Relaxed structures: Ga5PAs2Sb2

Films of Ga5PAs2Sb2 with (11-20) faces were cut to different thicknesses. Each has the bulk's composition, and bare surfaces. Indices refer to the conventional cell of the ordered crystal (R3m). The in-plane lattice was held at the bulk's, and all atoms relaxed.

Ga5PAs2Sb2 (R3m), relaxed in r2SCAN (VASP):
{"group": "R3m", "cell": {"a": 4.114, "c": 50.381}, "sites": [["As", "3a", 0, 0, 0.0458], ["As", "3a", 0, 0, 0.2541], ["Ga", "3a", 0, 0, 0.2056], ["Ga", "3a", 0, 0, 0.3945], ["Ga", "3a", 0, 0, 0.6029], ["Ga", "3a", 0, 0, 0.8003], ["Ga", "3a", 0, 0, 0.997], ["P", "3a", 0, 0, 0.6499], ["Sb", "3a", 0, 0, 0.4472], ["Sb", "3a", 0, 0, 0.8525]]}

Ga5PAs2Sb2 (R3m), relaxed in PBEsol (VASP):
{"group": "R3m", "cell": {"a": 4.104, "c": 50.264}, "sites": [["As", "3a", 0, 0, 0.0458], ["As", "3a", 0, 0, 0.2543], ["Ga", "3a", 0, 0, 0.2058], ["Ga", "3a", 0, 0, 0.3944], ["Ga", "3a", 0, 0, 0.6031], ["Ga", "3a", 0, 0, 0.8003], ["Ga", "3a", 0, 0, 0.9968], ["P", "3a", 0, 0, 0.6501], ["Sb", "3a", 0, 0, 0.447], ["Sb", "3a", 0, 0, 0.8524]]}

The (11-20) surface of Ga5PAs2Sb2 (R3m), 4.1 Å film, relaxed in r2SCAN (VASP):
20
Lattice="16.9607 -0.0002 0 -0.9981 7.0564 0 0 0 15.0524" pbc="T T F"
Sb 11.147 0.327 6.042
Sb 7.082 4.287 6.019
As 4.087 1.417 6.348
As 14.19 3.205 6.364
P 0.172 5.835 6.568
Ga 9.336 5.116 7.144
Ga 13.423 1.043 7.185
Ga 6.234 2.11 7.262
Ga 16.351 3.771 7.292
Ga 2.282 6.407 7.338
Ga 2.781 2.879 7.714
Ga 16.85 0.242 7.761
Ga 5.735 5.638 7.79
Ga 9.835 1.588 7.908
Ga 12.924 4.571 7.868
P 0.671 2.307 8.484
As 3.588 4.945 8.704
As 13.691 6.733 8.689
Sb 7.581 0.759 9.033
Sb 10.648 3.855 9.011

The (11-20) surface of Ga5PAs2Sb2 (R3m), 4.1 Å film, relaxed in PBEsol (VASP):
20
Lattice="16.9213 0.0001 0 -0.9956 7.0391 0 0 0 15.0524" pbc="T T F"
Sb 11.136 0.305 6.037
Sb 7.077 4.268 6.024
As 4.075 1.422 6.332
As 14.161 3.19 6.341
P 0.168 5.828 6.542
Ga 13.39 1.039 7.202
Ga 9.311 5.104 7.175
Ga 6.211 2.111 7.282
Ga 16.311 3.771 7.301
Ga 2.269 6.399 7.34
Ga 2.767 2.879 7.712
Ga 16.809 0.251 7.752
Ga 5.713 5.631 7.77
Ga 9.809 1.584 7.877
Ga 12.892 4.558 7.851
P 0.665 2.308 8.51
As 3.577 4.941 8.721
As 13.663 6.71 8.711
Sb 7.575 0.749 9.029
Sb 10.638 3.825 9.015

The (11-20) surface of Ga5PAs2Sb2 (R3m), 6.2 Å film, relaxed in r2SCAN (VASP):
30
Lattice="16.9607 -0.0002 0 -0.9981 7.0564 0 0 0 17.1048" pbc="T T F"
Sb 11.087 0.451 6.073
Sb 6.813 4.612 6.08
As 3.781 1.706 6.344
As 14.159 3.237 6.332
P 0.007 5.969 6.485
Ga 9.335 5.082 6.737
Ga 6.115 2.19 6.801
Ga 13.556 0.936 6.886
Ga -0.53 3.744 7.004
Ga 2.218 6.477 6.965
Sb 7.564 0.854 8.552
Ga 10.238 1.131 8.552
P 0.626 2.342 8.552
Ga 3.003 2.624 8.552
Sb 10.707 3.748 8.552
Ga 13.367 4.11 8.552
As 3.499 5.085 8.552
Ga 5.977 5.329 8.552
As 13.737 6.607 8.552
Ga -0.771 6.968 8.552
Ga -0.53 3.744 10.101
Ga 2.218 6.477 10.14
Ga 13.556 0.936 10.219
Ga 6.115 2.19 10.304
Ga 9.335 5.082 10.368
P 0.007 5.969 10.62
As 3.781 1.706 10.761
As 14.159 3.237 10.773
Sb 11.087 0.451 11.032
Sb 6.813 4.612 11.024

The (11-20) surface of Ga5PAs2Sb2 (R3m), 6.2 Å film, relaxed in PBEsol (VASP):
30
Lattice="16.9213 0.0001 0 -0.9956 7.0391 0 0 0 17.1048" pbc="T T F"
Sb 11.06 0.451 6.075
Sb 6.798 4.618 6.088
As 3.763 1.716 6.338
As 14.119 3.233 6.319
P -0.006 5.96 6.474
Ga 6.098 2.199 6.822
Ga 9.316 5.069 6.76
Ga 13.521 0.935 6.902
Ga 16.389 3.736 7.016
Ga 2.203 6.469 6.979
Sb 7.556 0.848 8.552
Ga 10.231 1.099 8.552
P 0.623 2.327 8.552
Ga 2.998 2.609 8.552
Sb 10.697 3.718 8.552
Ga 13.356 4.08 8.552
As 3.489 5.069 8.552
Ga 5.967 5.306 8.552
As 13.715 6.58 8.552
Ga -0.751 6.938 8.552
Ga 16.389 3.736 10.089
Ga 2.203 6.469 10.126
Ga 13.521 0.935 10.202
Ga 6.098 2.199 10.282
Ga 9.316 5.069 10.345
P -0.006 5.96 10.631
As 3.763 1.716 10.766
As 14.119 3.233 10.785
Sb 11.06 0.451 11.03
Sb 6.798 4.618 11.017

The (11-20) surface of Ga5PAs2Sb2 (R3m), 8.2 Å film, relaxed in r2SCAN (VASP):
40
Lattice="16.9607 -0.0002 0 -0.9981 7.0564 0 0 0 19.1572" pbc="T T F"
Sb 11.124 0.452 5.945
Sb 6.802 4.603 5.936
As 3.746 1.7 6.353
As 14.176 3.249 6.369
P 0.01 5.955 6.578
Ga 9.276 5.155 6.748
Ga 6.057 2.26 6.857
Ga 13.508 0.983 6.991
Ga 2.196 6.507 7.117
Ga 16.399 3.76 7.181
Ga 10.126 1.249 8.298
Ga 5.928 5.415 8.335
Ga 2.967 2.683 8.487
Ga 13.252 4.211 8.454
Ga -0.822 7.015 8.531
Sb 7.499 0.913 8.566
Sb 10.622 3.824 8.57
As 3.485 5.119 8.622
As 13.689 6.67 8.625
P 0.608 2.366 8.651
As 3.984 1.591 10.536
As 14.188 3.142 10.532
P 0.109 5.894 10.507
Sb 11.121 0.295 10.587
Ga -0.323 3.487 10.626
Sb 7 4.441 10.592
Ga 13.751 0.683 10.703
Ga 2.468 6.211 10.67
Ga 6.427 1.887 10.822
Ga 9.627 4.777 10.86
Ga 16.898 0.232 11.976
Ga 2.695 2.979 12.041
Ga 13.009 4.511 12.166
Ga 5.558 5.789 12.3
Ga 9.775 1.627 12.409
P 0.509 2.427 12.579
As 3.247 5.229 12.804
As 13.677 6.777 12.788
Sb 7.301 1.075 13.221
Sb 10.625 3.981 13.212

The (11-20) surface of Ga5PAs2Sb2 (R3m), 8.2 Å film, relaxed in PBEsol (VASP):
40
Lattice="16.9213 0.0001 0 -0.9956 7.0391 0 0 0 19.1572" pbc="T T F"
Sb 11.098 0.457 5.942
Sb 6.789 4.601 5.932
As 3.733 1.699 6.344
As 14.14 3.24 6.361
P 0.001 5.938 6.576
Ga 9.243 5.161 6.78
Ga 6.041 2.27 6.878
Ga 13.465 0.985 7.017
Ga 2.184 6.493 7.133
Ga 16.359 3.746 7.204
Ga 10.102 1.247 8.286
Ga 5.924 5.404 8.323
Ga 2.972 2.668 8.489
Ga 13.222 4.191 8.451
Ga -0.814 6.988 8.54
Sb 7.485 0.915 8.581
Sb 10.595 3.818 8.586
As 3.486 5.1 8.628
As 13.658 6.645 8.637
P 0.616 2.347 8.659
As 3.983 1.581 10.529
As 14.156 3.125 10.521
P 0.118 5.867 10.498
Sb 11.093 0.298 10.571
Ga -0.316 3.469 10.618
Sb 6.987 4.435 10.576
Ga 13.72 0.672 10.707
Ga 2.474 6.187 10.668
Ga 6.421 1.884 10.834
Ga 9.604 4.767 10.871
Ga 16.857 0.226 11.953
Ga 2.682 2.973 12.024
Ga 12.967 4.504 12.14
Ga 5.543 5.789 12.279
Ga 9.741 1.641 12.377
P 0.499 2.418 12.582
As 3.235 5.219 12.813
As 13.642 6.76 12.797
Sb 7.287 1.081 13.226
Sb 10.6 3.976 13.215
